Crystal record: InAlSTe (Pm)

This crystal was derived from InGaSTe (Pm; itself made from InS by substitution) by replacing Ga by Al.

Method
Structure relaxed by PBEsol in our DFT code. Also run on that structure: the hybrid HSE06 (VASP).

Computing times, on virtual CPUs of a shared AMD EPYC server
Method | k-points | One run
PBEsol (our DFT code) | 5×6×3 | 41 s on 1 CPU
HSE06 (VASP) | 3×4×1 | not given
One run is the wall time to compute the 8-atom cell from scratch, at fixed geometry with those k-points, plus any analysis of its bands, orbitals and charges, which differs between methods.

Spin-orbit coupling is left out of the properties listed below, though the crystal holds Te. The formation energy's elemental references include the S8 molecule.

Structure
Monoclinic, Pm (No. 6), with a = 4.682 Å, b = 4.040 Å, c = 10.773 Å, β = 90.8°
S 1b (0.400, 1/2, 0.1536), 1a (0.955, 0, 0.3254)
Al 1a (0.915, 0, 0.8999), 1a (0.132, 0, 0.1271)
In 1b (0.428, 1/2, 0.6081), 1b (0.630, 1/2, 0.3663)
Te 1b (0.533, 1/2, 0.8681), 1a (0.008, 0, 0.6516)

Properties
Property | Method and value
Band gap (eV) | PBEsol gives 0.67, HSE06 gives 1.25
Formation energy (eV/atom) | PBEsol gives −0.425
Volume per atom (Å³) | PBEsol gives 25.47
Mean static permittivity | PBEsol gives 21.4
Bulk modulus (GPa) | PBEsol gives 28
Harmonic-mean electron mass (m_e) | PBEsol gives 0.225
Harmonic-mean hole mass (m_e) | PBEsol gives 0.66
Long-wavelength refractive index | PBEsol gives 3.68
Shear modulus (GPa) | PBEsol gives 18
Debye temperature from elasticity (K) | PBEsol gives 216

In PBEsol the gap is indirect. r2SCAN in our DFT code has no result, as its relaxation didn't settle in 14 steps. r2SCAN in the program VASP has no result, as its relaxation didn't settle in 14 steps.

Stability
At 0 K, PBEsol finds no imaginary vibration at the zone centre.